Relaxed structures: TiMoSi3C5

In TiMoSi3C5, one Ti atom in 4 was replaced by Nb or Bi. All runs used one cell of 40 atoms, in which the atoms and the lattice relaxed.

TiMoSi3C5 (P3m1), relaxed in r2SCAN+SOC:
{"group": "P3m1", "cell": {"a": 3.134, "c": 13.413}, "sites": [["C", "1a", 0, 0, 0.5368], ["C", "1a", 0, 0, 0.9397], ["C", "1b", "1/3", "2/3", 0.1638], ["C", "1b", "1/3", "2/3", 0.7551], ["C", "1c", "2/3", "1/3", 0.3507], ["Mo", "1b", "1/3", "2/3", 0.0066], ["Si", "1a", 0, 0, 0.3962], ["Si", "1a", 0, 0, 0.7958], ["Si", "1c", "2/3", "1/3", 0.2081], ["Ti", "1b", "1/3", "2/3", 0.5971]]}

TiMoSi3C5 (P3m1), relaxed in HSE12s:
{"group": "P3m1", "cell": {"a": 3.12, "c": 13.328}, "sites": [["C", "1a", 0, 0, 0.6492], ["C", "1b", "1/3", "2/3", 0.0595], ["C", "1b", "1/3", "2/3", 0.4623], ["C", "1c", "2/3", "1/3", 0.2451], ["C", "1c", "2/3", "1/3", 0.8368], ["Mo", "1c", "2/3", "1/3", 0.9937], ["Si", "1a", 0, 0, 0.7923], ["Si", "1b", "1/3", "2/3", 0.2038], ["Si", "1b", "1/3", "2/3", 0.6041], ["Ti", "1c", "2/3", "1/3", 0.4031]]}

Nb substituting for Ti in TiMoSi3C5 (P3m1), 1 in 4, relaxed in r2SCAN:
{"group": "P3m1", "cell": {"a": 6.266, "c": 13.477}, "sites": [["C", "1a", 0, 0, 0.2408], ["C", "1a", 0, 0, 0.8364], ["C", "1b", "1/3", "2/3", 0.0626], ["C", "1b", "1/3", "2/3", 0.4637], ["C", "1c", "2/3", "1/3", 0.6499], ["C", "3d", 0.1667, 0.3334, 0.6499], ["C", "3d", 0.3329, 0.1665, 0.4651], ["C", "3d", 0.3395, 0.1698, 0.0589], ["C", "3d", 0.5001, 0.0002, 0.8354], ["C", "3d", 0.5001, 0.0003, 0.2457], ["Mo", "1a", 0, 0, 0.9926], ["Mo", "3d", 0.006, 0.503, 0.9923], ["Nb", "1a", 0, 0, 0.4003], ["Si", "1b", "1/3", "2/3", 0.205], ["Si", "1b", "1/3", "2/3", 0.6041], ["Si", "1c", "2/3", "1/3", 0.7922], ["Si", "3d", 0.1668, 0.3336, 0.7924], ["Si", "3d", 0.3332, 0.1666, 0.6057], ["Si", "3d", 0.3366, 0.1683, 0.2026], ["Ti", "3d", 0.0012, 0.5006, 0.4028]]}

Nb substituting for Ti in TiMoSi3C5 (P3m1), 1 in 4, relaxed in PBEsol:
{"group": "P3m1", "cell": {"a": 6.241, "c": 13.46}, "sites": [["C", "1a", 0, 0, 0.2406], ["C", "1a", 0, 0, 0.8372], ["C", "1b", "1/3", "2/3", 0.0635], ["C", "1b", "1/3", "2/3", 0.4634], ["C", "1c", "2/3", "1/3", 0.65], ["C", "3d", 0.1667, 0.3334, 0.65], ["C", "3d", 0.3328, 0.1664, 0.4649], ["C", "3d", 0.3404, 0.1702, 0.0586], ["C", "3d", 0.5001, 0.0002, 0.836], ["C", "3d", 0.5002, 0.0005, 0.2462], ["Mo", "1a", 0, 0, 0.9919], ["Mo", "3d", 0.0073, 0.5037, 0.9915], ["Nb", "1a", 0, 0, 0.3995], ["Si", "1b", "1/3", "2/3", 0.2061], ["Si", "1b", "1/3", "2/3", 0.6039], ["Si", "1c", "2/3", "1/3", 0.7921], ["Si", "3d", 0.1668, 0.3337, 0.7924], ["Si", "3d", 0.3331, 0.1666, 0.6056], ["Si", "3d", 0.3368, 0.1684, 0.2029], ["Ti", "3d", 0.001, 0.5005, 0.4023]]}

Nb substituting for Ti in TiMoSi3C5 (P3m1), 1 in 4, relaxed in r2SCAN+SOC:
{"group": "P3m1", "cell": {"a": 6.267, "c": 13.479}, "sites": [["C", "1a", 0, 0, 0.2411], ["C", "1a", 0, 0, 0.8362], ["C", "1b", "1/3", "2/3", 0.0622], ["C", "1b", "1/3", "2/3", 0.4637], ["C", "1c", "2/3", "1/3", 0.6499], ["C", "3d", 0.1667, 0.3334, 0.6499], ["C", "3d", 0.3331, 0.1665, 0.4651], ["C", "3d", 0.3386, 0.1693, 0.0591], ["C", "3d", 0.5001, 0.0001, 0.8354], ["C", "3d", 0.5001, 0.0002, 0.2455], ["Mo", "1a", 0, 0, 0.9926], ["Mo", "3d", 0.0051, 0.5026, 0.9923], ["Nb", "1a", 0, 0, 0.4005], ["Si", "1b", "1/3", "2/3", 0.2048], ["Si", "1b", "1/3", "2/3", 0.604], ["Si", "1c", "2/3", "1/3", 0.7922], ["Si", "3d", 0.1668, 0.3336, 0.7924], ["Si", "3d", 0.3332, 0.1666, 0.6057], ["Si", "3d", 0.3364, 0.1682, 0.2026], ["Ti", "3d", 0.0012, 0.5006, 0.4028]]}

Nb substituting for Ti in TiMoSi3C5 (P3m1), 1 in 4, relaxed in HSE06:
{"group": "P3m1", "cell": {"a": 6.243, "c": 13.443}, "sites": [["C", "1a", 0, 0, 0.2378], ["C", "1a", 0, 0, 0.8379], ["C", "1b", "1/3", "2/3", 0.0665], ["C", "1b", "1/3", "2/3", 0.464], ["C", "1c", "2/3", "1/3", 0.6492], ["C", "3d", 0.1663, 0.3327, 0.65], ["C", "3d", 0.3311, 0.1656, 0.4642], ["C", "3d", 0.353, 0.1765, 0.0573], ["C", "3d", 0.5004, 0.0008, 0.8353], ["C", "3d", 0.5005, 0.001, 0.2477], ["Mo", "1a", 0, 0, 0.9894], ["Mo", "3d", 0.015, 0.5075, 0.9924], ["Nb", "1a", 0, 0, 0.3981], ["Si", "1b", "1/3", "2/3", 0.2078], ["Si", "1b", "1/3", "2/3", 0.6047], ["Si", "1c", "2/3", "1/3", 0.7914], ["Si", "3d", 0.1677, 0.3353, 0.7927], ["Si", "3d", 0.3328, 0.1664, 0.6056], ["Si", "3d", 0.3385, 0.1692, 0.2024], ["Ti", "3d", 0.0017, 0.5008, 0.4035]]}

Nb substituting for Ti in TiMoSi3C5 (P3m1), 1 in 4, relaxed in HSE12s:
{"group": "P3m1", "cell": {"a": 6.233, "c": 13.405}, "sites": [["C", "1a", 0, 0, 0.2381], ["C", "1a", 0, 0, 0.8379], ["C", "1b", "1/3", "2/3", 0.0656], ["C", "1b", "1/3", "2/3", 0.464], ["C", "1c", "2/3", "1/3", 0.6493], ["C", "3d", 0.1664, 0.3328, 0.6501], ["C", "3d", 0.3315, 0.1658, 0.4642], ["C", "3d", 0.3506, 0.1753, 0.0571], ["C", "3d", 0.5003, 0.0007, 0.8355], ["C", "3d", 0.5005, 0.0009, 0.2472], ["Mo", "1a", 0, 0, 0.9901], ["Mo", "3d", 0.0138, 0.5069, 0.9925], ["Nb", "1a", 0, 0, 0.3988], ["Si", "1b", "1/3", "2/3", 0.2073], ["Si", "1b", "1/3", "2/3", 0.6047], ["Si", "1c", "2/3", "1/3", 0.7916], ["Si", "3d", 0.1675, 0.335, 0.7927], ["Si", "3d", 0.3328, 0.1664, 0.6057], ["Si", "3d", 0.3382, 0.1691, 0.2023], ["Ti", "3d", 0.0018, 0.5009, 0.4037]]}

Bi substituting for Ti in TiMoSi3C5 (P3m1), 1 in 4, relaxed in r2SCAN:
{"group": "P3m1", "cell": {"a": 6.273, "c": 13.673}, "sites": [["Bi", "1a", 0, 0, 0.394], ["C", "1a", 0, 0, 0.2017], ["C", "1a", 0, 0, 0.8389], ["C", "1b", "1/3", "2/3", 0.0647], ["C", "1b", "1/3", "2/3", 0.4677], ["C", "1c", "2/3", "1/3", 0.6567], ["C", "3d", 0.0014, 0.5007, 0.8367], ["C", "3d", 0.1667, 0.3333, 0.6534], ["C", "3d", 0.3507, 0.1753, 0.0533], ["C", "3d", 0.3627, 0.1814, 0.475], ["C", "3d", 0.5013, 0.0025, 0.2444], ["Mo", "1a", 0, 0, 0.9968], ["Mo", "3d", 0.0132, 0.5066, 0.9903], ["Si", "1b", "1/3", "2/3", 0.2053], ["Si", "1b", "1/3", "2/3", 0.6076], ["Si", "1c", "2/3", "1/3", 0.7953], ["Si", "3d", 0.1661, 0.3321, 0.7941], ["Si", "3d", 0.3356, 0.1678, 0.6113], ["Si", "3d", 0.3447, 0.1723, 0.1935], ["Ti", "3d", 0.0015, 0.5007, 0.405]]}

Bi substituting for Ti in TiMoSi3C5 (P3m1), 1 in 4, relaxed in PBEsol:
{"group": "P3m1", "cell": {"a": 6.251, "c": 13.627}, "sites": [["Bi", "1a", 0, 0, 0.3945], ["C", "1a", 0, 0, 0.2174], ["C", "1a", 0, 0, 0.8379], ["C", "1b", "1/3", "2/3", 0.0623], ["C", "1b", "1/3", "2/3", 0.4668], ["C", "1c", "2/3", "1/3", 0.6557], ["C", "3d", 0.0013, 0.5006, 0.8371], ["C", "3d", 0.1668, 0.3335, 0.6526], ["C", "3d", 0.3414, 0.1707, 0.0551], ["C", "3d", 0.367, 0.1835, 0.4735], ["C", "3d", 0.5008, 0.0016, 0.2442], ["Mo", "1a", 0, 0, 0.9925], ["Mo", "3d", 0.0082, 0.5041, 0.9905], ["Si", "1b", "1/3", "2/3", 0.2046], ["Si", "1b", "1/3", "2/3", 0.6065], ["Si", "1c", "2/3", "1/3", 0.7956], ["Si", "3d", 0.1665, 0.333, 0.7937], ["Si", "3d", 0.3354, 0.1677, 0.6107], ["Si", "3d", 0.3444, 0.1722, 0.1953], ["Ti", "3d", 0.0037, 0.5018, 0.4026]]}

Bi substituting for Ti in TiMoSi3C5 (P3m1), 1 in 4, relaxed in r2SCAN+SOC:
{"group": "P3m1", "cell": {"a": 6.271, "c": 13.679}, "sites": [["Bi", "1a", 0, 0, 0.3944], ["C", "1a", 0, 0, 0.1989], ["C", "1a", 0, 0, 0.8391], ["C", "1b", "1/3", "2/3", 0.0649], ["C", "1b", "1/3", "2/3", 0.4678], ["C", "1c", "2/3", "1/3", 0.6568], ["C", "3d", 0.0014, 0.5007, 0.8367], ["C", "3d", 0.1667, 0.3334, 0.6536], ["C", "3d", 0.3526, 0.1763, 0.0531], ["C", "3d", 0.3631, 0.1815, 0.4753], ["C", "3d", 0.5013, 0.0026, 0.2444], ["Mo", "1a", 0, 0, 0.9976], ["Mo", "3d", 0.0139, 0.5069, 0.9901], ["Si", "1b", "1/3", "2/3", 0.2054], ["Si", "1b", "1/3", "2/3", 0.6076], ["Si", "1c", "2/3", "1/3", 0.7954], ["Si", "3d", 0.1659, 0.3319, 0.7942], ["Si", "3d", 0.3356, 0.1678, 0.6115], ["Si", "3d", 0.3447, 0.1723, 0.1934], ["Ti", "3d", 0.0015, 0.5008, 0.4049]]}

Bi substituting for Ti in TiMoSi3C5 (P3m1), 1 in 4, relaxed in HSE06:
{"group": "P3m1", "cell": {"a": 6.249, "c": 13.64}, "sites": [["Bi", "1a", 0, 0, 0.3937], ["C", "1a", 0, 0, 0.1882], ["C", "1a", 0, 0, 0.8403], ["C", "1b", "1/3", "2/3", 0.0658], ["C", "1b", "1/3", "2/3", 0.4674], ["C", "1c", "2/3", "1/3", 0.6573], ["C", "3d", 0.0015, 0.5007, 0.8374], ["C", "3d", 0.1667, 0.3334, 0.654], ["C", "3d", 0.3598, 0.1799, 0.0517], ["C", "3d", 0.3605, 0.1803, 0.4752], ["C", "3d", 0.5015, 0.0029, 0.2456], ["Mo", "1a", 0, 0, 0.0019], ["Mo", "3d", 0.0167, 0.5083, 0.9895], ["Si", "1b", "1/3", "2/3", 0.2061], ["Si", "1b", "1/3", "2/3", 0.6084], ["Si", "1c", "2/3", "1/3", 0.7956], ["Si", "3d", 0.1653, 0.3305, 0.7948], ["Si", "3d", 0.3356, 0.1678, 0.6119], ["Si", "3d", 0.345, 0.1725, 0.1928], ["Ti", "3d", 0.0007, 0.5004, 0.4056]]}

Bi substituting for Ti in TiMoSi3C5 (P3m1), 1 in 4, relaxed in HSE12s:
{"group": "P3m1", "cell": {"a": 6.236, "c": 13.612}, "sites": [["Bi", "1a", 0, 0, 0.3945], ["C", "1a", 0, 0, 0.186], ["C", "1a", 0, 0, 0.839], ["C", "1b", "1/3", "2/3", 0.0649], ["C", "1b", "1/3", "2/3", 0.4671], ["C", "1c", "2/3", "1/3", 0.6572], ["C", "3d", 0.0014, 0.5007, 0.8372], ["C", "3d", 0.1669, 0.3339, 0.6539], ["C", "3d", 0.3603, 0.1802, 0.4753], ["C", "3d", 0.3668, 0.1834, 0.0522], ["C", "3d", 0.5013, 0.0025, 0.2457], ["Mo", "1a", 0, 0, 0.0083], ["Mo", "3d", 0.017, 0.5085, 0.9884], ["Si", "1b", "1/3", "2/3", 0.2057], ["Si", "1b", "1/3", "2/3", 0.6082], ["Si", "1c", "2/3", "1/3", 0.7952], ["Si", "3d", 0.1644, 0.3289, 0.7947], ["Si", "3d", 0.3355, 0.1677, 0.612], ["Si", "3d", 0.3449, 0.1724, 0.1929], ["Ti", "3d", 0.0006, 0.5003, 0.4057]]}
